Na2AgSbCo2O6 (C2/m)

This crystal was modelled from Na3SbCo2O6 (C2/m) by replacing 33.3% of the Na by Ag in an ordered pattern.

Our DFT code relaxed the cell in PBEsol, with our DFT code's soft PAW datasets, plane waves to 420 eV, Gaussian smearing of 0.1 eV. A copy was also relaxed with the machine-learned potential SevenNet-0 and r2SCAN (our DFT code).

Computing times, on virtual CPUs of a shared Intel Xeon server
Method | k-points | One run
PBEsol (our DFT code) | 7×7×6 | 2.5 min on 2 CPUs
TASK (VASP) | 7×7×6 | not given
r2SCAN (our DFT code) | 7×7×6 | 3 min on 2 CPUs
HSE03 (our DFT code) | 7×7×6 | 6.3 min on 16 CPUs
HSE06 (our DFT code) | 7×7×6 | 5.6 min on 16 CPUs
SevenNet-0 | n/a | under 1 s on 1 CPU
PBEsol+DMFT (w2dynamics) | 8×8×6 | not given
One run is the wall time to compute the 12-atom cell from scratch, at fixed geometry with those k-points, plus any analysis of its bands, orbitals and charges, which differs between methods. DMFT's k-points and times are for primitive cells, which can have fewer atoms, and one run covers its bands and all the iterations of its loop.

Spin-orbit coupling is left out of the properties listed below, though the crystal holds Sb. The density of states is a broadened average over interpolated bands, and can be 20% or more from the value at the Fermi level itself. Bulk Na2AgSbCo2O6 was computed with parallel spins. At its relaxed geometry under PBEsol, the lower of two antiparallel starts ends within 15 meV per magnetic atom, so the true order is left open.

Property | Method and value
Band gap (eV) | PBEsol gives 0.00, r2SCAN gives 0.54
Formation energy (eV/atom) | PBEsol gives −1.080, r2SCAN gives −1.364
Spin moment per atom (μB) | PBEsol gives 0.50, r2SCAN gives 0.50
Volume per atom (Å³) | PBEsol gives 11.24, SevenNet-0 gives 11.91, r2SCAN gives 11.44
Bulk modulus (GPa) | SevenNet-0 gives 93, r2SCAN gives 120
Density of states within 0.4 eV of E_F (states/eV per atom) | PBEsol gives 0.50

It has no band gap in PBEsol, and the states at the Fermi level are mainly Co d. Dynamical mean-field theory (PBEsol+DMFT in w2dynamics; U = 8.1 eV and J = 0.88 eV on Co d; a static U of 8 eV on O p and 2 eV on Sb p) describes the paramagnet at 600 K. Such results depend on U and J, and a gap is typically 0.6 eV off. The paramagnet is an insulator, whose gap is set by a wide band with few states. It has a gap of about 1.9 eV and unscreened d moments of up to 2.9 μB.

At 0 K, PBEsol finds no imaginary vibration at the zone centre.

The crystal is monoclinic (C2/m). Its primitive cell in extended XYZ format, in Å:
12
Lattice="2.7347 -4.5045 -0.0088 2.7347 4.5045 -0.0088 -1.865 0 5.4811" pbc="T T T"
O 0.113 0 3.846
O 3.491 0 1.617
O 2.661 -1.468 3.815
O 0.944 1.468 1.649
O 0.944 -1.468 1.649
O 2.661 1.468 3.815
Ag 0 0 0
Na 2.735 -1.572 -0.009
Na 2.735 1.572 -0.009
Co 1.802 -3.11 2.732
Co 1.802 3.11 2.732
Sb 1.802 0 2.732